Relaxed structures: GeO2

The amount of Sb in GeO2 was varied, by putting it in place of one Ge atom in cells of 24 and 12 atoms. In each cell the atoms and the lattice relaxed.

Sb substituting for Ge in GeO2 (P42/mnm), 12.5% Sb, relaxed in PBEsol (VASP) (doubtful):
{"group": "Immm", "cell": {"a": 6.356, "b": 6.376, "c": 11.819}, "sites": [["Ge", "2d", 0, 0.5, 0], ["Ge", "4i", 0, 0, 0.1266], ["Ge", "4i", 0, 0, 0.3721], ["Ge", "4j", 0, 0.5, 0.244], ["O", "4g", 0, 0.1911, 0], ["O", "4h", 0, 0.1846, 0.5], ["O", "8l", 0, 0.1944, 0.2503], ["O", "8m", 0.1934, 0.5, 0.123], ["O", "8m", 0.1993, 0.5, 0.3661], ["Sb", "2b", 0, 0.5, 0.5]]}

Sb substituting for Ge in GeO2 (P42/mnm), 25% Sb, relaxed in PBEsol (VASP):
{"group": "Immm", "cell": {"a": 6.04, "b": 6.437, "c": 6.489}, "sites": [["Ge", "2d", 0, 0.5, 0], ["Ge", "4e", 0.2493, 0.5, 0.5], ["O", "4i", 0, 0, 0.1856], ["O", "4j", 0, 0.5, 0.3099], ["O", "8n", 0.235, 0.3007, 0], ["Sb", "2c", 0, 0, 0.5]]}
